Relaxed structures: WMoTe4

A uniaxial stress strained WMoTe4 along [010]. Positive strain is tensile. Indices refer to the conventional cell of the ordered crystal (C2/m). On the hexagonal axes of the simpler crystal in which Mo and W aren't told apart, [010] is of the type <11-20>. The atoms and the rest of the lattice relaxed, so that the only stress is the imposed one.

WMoTe4 (C2/m), -0.75% uniaxial strain along [010], relaxed in rev-vdW-DF2 (VASP):
{"group": "C2/m", "cell": {"a": 28.855, "b": 3.509, "c": 6.134, "beta": 102.27}, "sites": [["Mo", "4i", 0.125, 0.5, 0.2925], ["Te", "4i", 0.0603, 0, 0.3939], ["Te", "4i", 0.0604, 0.5, 0.8951], ["Te", "4i", 0.1896, 0.5, 0.0243], ["Te", "4i", 0.1897, 0, 0.5232], ["W", "4i", 0.125, 0, 0.7908]]}

WMoTe4 (C2/m), +0.75% uniaxial strain along [010], relaxed in rev-vdW-DF2 (VASP):
{"group": "C2/m", "cell": {"a": 28.774, "b": 3.562, "c": 6.116, "beta": 102.27}, "sites": [["Mo", "4i", 0.125, 0.5, 0.2923], ["Te", "4i", 0.0604, 0, 0.3926], ["Te", "4i", 0.0605, 0.5, 0.8937], ["Te", "4i", 0.1895, 0.5, 0.0227], ["Te", "4i", 0.1896, 0, 0.5216], ["W", "4i", 0.125, 0, 0.7909]]}

WMoTe4 (C2/m), +1.5% uniaxial strain along [010], relaxed in rev-vdW-DF2 (VASP):
{"group": "C2/m", "cell": {"a": 28.721, "b": 3.589, "c": 6.106, "beta": 102.27}, "sites": [["Mo", "4i", 0.125, 0.5, 0.292], ["Te", "4i", 0.0605, 0, 0.3916], ["Te", "4i", 0.0606, 0.5, 0.8926], ["Te", "4i", 0.1895, 0.5, 0.0216], ["Te", "4i", 0.1895, 0, 0.5205], ["W", "4i", 0.125, 0, 0.7906]]}

WMoTe4 (C2/m), +1.5% uniaxial strain along [010], other dimensions held, relaxed in rev-vdW-DF2 (VASP):
{"group": "C2/m", "cell": {"a": 28.817, "b": 3.589, "c": 6.125, "beta": 102.27}, "sites": [["Mo", "4i", 0.125, 0.5, 0.2921], ["Te", "4i", 0.0608, 0, 0.3923], ["Te", "4i", 0.0609, 0.5, 0.8933], ["Te", "4i", 0.1893, 0.5, 0.0217], ["Te", "4i", 0.1893, 0, 0.5207], ["W", "4i", 0.1251, 0, 0.7907]]}
